Relaxed structures: SiO2

The crystal structure of SiO2 was changed from P212121 to P3221 or fluorite. The composition was held, and the atoms and the lattice relaxed within each structure's symmetry.

SiO2 (P212121), relaxed in PBE+D3 (SIESTA):
{"group": "P2_12_12_1", "cell": {"a": 6.551, "b": 6.834, "c": 6.835}, "sites": [["O", "4a", 0.0447, 0.7131, 0.69], ["O", "4a", 0.045, 0.2131, 0.1905], ["O", "4a", 0.2048, 0.9399, 0.9633], ["O", "4a", 0.2055, 0.4406, 0.4628], ["Si", "4a", 0.0001, 0.573, 0.4998], ["Si", "4a", 0.2497, 0.7498, 0.823]]}

SiO2 (Fm-3m), unstable to distortion according to a learned potential, relaxed in PBE+D3 (SIESTA):
{"group": "Fm-3m", "cell": {"a": 4.59}, "sites": [["O", "8c", 0.25, 0.25, 0.25], ["Si", "4a", 0, 0, 0]]}
